Relaxed structures: Zr3CuAl3Si2

One point defect at a time was put into Zr3CuAl3Si2: Si-on-Al antisite; Zr-on-Cu antisite. The perfect cell has 54 atoms. Its lattice was held, and the atoms relaxed.

A neutral Si-on-Al antisite in Zr3CuAl3Si2 (P31m), 54-atom cell, relaxed in r2SCAN:
54
Lattice="3.3685 -5.8344 7.5867 3.3685 5.8344 7.5867 -6.737 0 7.5867" pbc="T T T"
Zr 1.338 -2.317 3.781
Zr -2.652 0.001 3.795
Cu 0.005 -0.009 3.796
Zr 1.326 2.297 3.795
Al 2.535 -4.391 5.716
Al -0.835 -1.45 5.692
Al 1.674 -0.002 5.692
Al -0.835 1.446 5.687
Zr 1.326 -2.297 7.593
Zr -2.655 -0.001 7.585
Cu -0.001 0.001 7.584
Zr 1.328 2.298 7.585
Al 2.535 -4.391 9.483
Si -0.008 -3.891 9.485
Si -3.373 -1.933 9.483
Si 3.374 -1.939 9.485
Al -0.837 -1.445 9.484
Al -5.073 -0.002 9.484
Al 1.67 0.002 9.484
Al -0.834 1.445 9.483
Si -3.367 1.937 9.483
Si 3.361 1.954 9.483
Si 0.006 3.884 9.483
Al 2.538 4.392 9.484
Zr -2.083 -3.54 11.357
Zr 1.327 -2.299 11.382
Zr -2.654 -0.003 11.377
Cu 0.002 -0.004 11.381
Zr 4.107 0.034 11.357
Zr 1.33 2.297 11.377
Zr -2.044 3.54 11.376
Si -0.007 -3.89 13.27
Si -3.367 -1.945 13.285
Si 3.372 -1.939 13.27
Al -0.84 -1.445 13.279
Al 1.671 0.005 13.279
Al -0.833 1.443 13.254
Si -3.363 1.944 13.275
Si 3.368 1.943 13.285
Si -0.002 3.884 13.275
Zr -2.043 -3.536 15.175
Zr 1.326 -2.297 15.17
Zr -2.629 0.032 15.198
Cu -0.003 0.005 15.198
Zr 4.084 0.001 15.175
Zr 1.287 2.292 15.198
Zr -2.031 3.517 15.184
Cu -3.361 5.822 15.172
Al -0.83 -1.475 17.069
Al 1.693 -0.018 17.069
Si -0.855 1.481 17.071
Cu -0.004 0.007 18.942
Al -0.834 -1.445 20.859
Al 1.668 0 20.859

A neutral Si-on-Al antisite in Zr3CuAl3Si2 (P31m), 54-atom cell, relaxed in PBEsol:
54
Lattice="3.3573 -5.815 7.5138 3.3573 5.815 7.5138 -6.7146 0 7.5138" pbc="T T T"
Zr 1.336 -2.315 3.745
Zr -2.646 0 3.759
Cu 0.006 -0.011 3.759
Zr 1.323 2.291 3.759
Al -0.835 -1.451 5.636
Al 1.674 -0.002 5.636
Al -0.835 1.447 5.632
Al 2.524 -4.372 5.661
Zr 1.323 -2.292 7.521
Zr -2.648 0 7.512
Cu -0.001 0.001 7.51
Zr 1.324 2.293 7.512
Al 2.524 -4.373 9.392
Si -0.007 -3.879 9.395
Si -3.36 -1.927 9.392
Si 3.362 -1.934 9.395
Al -0.836 -1.445 9.392
Al -5.05 -0.002 9.393
Al 1.669 0.001 9.392
Al -0.835 1.446 9.392
Si -3.356 1.931 9.392
Si 3.349 1.946 9.392
Si 0.006 3.872 9.392
Al 2.526 4.372 9.393
Zr -2.073 -3.526 11.249
Zr 4.09 0.032 11.249
Zr 1.324 -2.293 11.273
Zr -2.648 -0.003 11.268
Cu 0.002 -0.003 11.271
Zr 1.326 2.292 11.268
Zr -2.037 3.527 11.267
Si -0.007 -3.876 13.143
Si 3.361 -1.932 13.143
Al -0.833 1.443 13.127
Si -3.352 1.937 13.148
Si -0.002 3.872 13.148
Si -3.356 -1.939 13.158
Al -0.839 -1.444 13.152
Al 1.67 0.005 13.152
Si 3.357 1.937 13.158
Zr -2.034 -3.523 15.03
Zr 1.322 -2.289 15.025
Zr 4.068 0 15.03
Zr -2.021 3.501 15.038
Cu -3.349 5.801 15.027
Zr -2.624 0.03 15.051
Cu -0.005 0.009 15.052
Zr 1.286 2.287 15.051
Al -0.83 -1.472 16.905
Al 1.69 -0.017 16.905
Si -0.855 1.48 16.907
Cu -0.005 0.009 18.76
Al -0.833 -1.445 20.659
Al 1.668 -0.001 20.659

A neutral Zr-on-Cu antisite in Zr3CuAl3Si2 (P31m), 54-atom cell, relaxed in r2SCAN:
{"group": "R3m", "cell": {"a": 11.669, "c": 22.76}, "sites": [["Al", "9b", 0.08, 0.16, 0.7495], ["Al", "9b", 0.0807, 0.1614, 0.9239], ["Al", "9b", 0.0818, 0.1637, 0.4183], ["Al", "9b", 0.0822, 0.1644, 0.5821], ["Al", "9b", 0.0827, 0.1655, 0.2473], ["Al", "9b", 0.099, 0.198, 0.0737], ["Cu", "3a", 0, 0, 0.0107], ["Cu", "3a", 0, 0, 0.3324], ["Cu", "3a", 0, 0, 0.5002], ["Cu", "3a", 0, 0, 0.6655], ["Cu", "3a", 0, 0, 0.8364], ["Si", "18c", 0.0009, 0.334, 0.585], ["Si", "18c", 0.0089, 0.3354, 0.4165], ["Zr", "3a", 0, 0, 0.1462], ["Zr", "9b", 0.1938, 0.3876, 0.8344], ["Zr", "9b", 0.1974, 0.3949, 0.6689], ["Zr", "9b", 0.1986, 0.3972, 0.1668], ["Zr", "9b", 0.2011, 0.4022, 0.332], ["Zr", "9b", 0.2035, 0.4069, 0.5029], ["Zr", "9b", 0.2051, 0.4103, 0]]}

A neutral Zr-on-Cu antisite in Zr3CuAl3Si2 (P31m), 54-atom cell, relaxed in PBEsol:
{"group": "R3m", "cell": {"a": 11.63, "c": 22.541}, "sites": [["Al", "9b", 0.0803, 0.1605, 0.7496], ["Al", "9b", 0.0811, 0.1622, 0.9238], ["Al", "9b", 0.0821, 0.1642, 0.4184], ["Al", "9b", 0.0825, 0.165, 0.582], ["Al", "9b", 0.0833, 0.1665, 0.2477], ["Al", "9b", 0.0985, 0.1969, 0.0735], ["Cu", "3a", 0, 0, 0.0103], ["Cu", "3a", 0, 0, 0.3325], ["Cu", "3a", 0, 0, 0.5002], ["Cu", "3a", 0, 0, 0.6654], ["Cu", "3a", 0, 0, 0.8366], ["Si", "18c", 0.001, 0.3341, 0.5849], ["Si", "18c", 0.0087, 0.3354, 0.4165], ["Zr", "3a", 0, 0, 0.1472], ["Zr", "9b", 0.1943, 0.3886, 0.8341], ["Zr", "9b", 0.1971, 0.3942, 0.6688], ["Zr", "9b", 0.1984, 0.3968, 0.1668], ["Zr", "9b", 0.201, 0.4021, 0.332], ["Zr", "9b", 0.2032, 0.4065, 0.5028], ["Zr", "9b", 0.205, 0.4099, 0.0001]]}
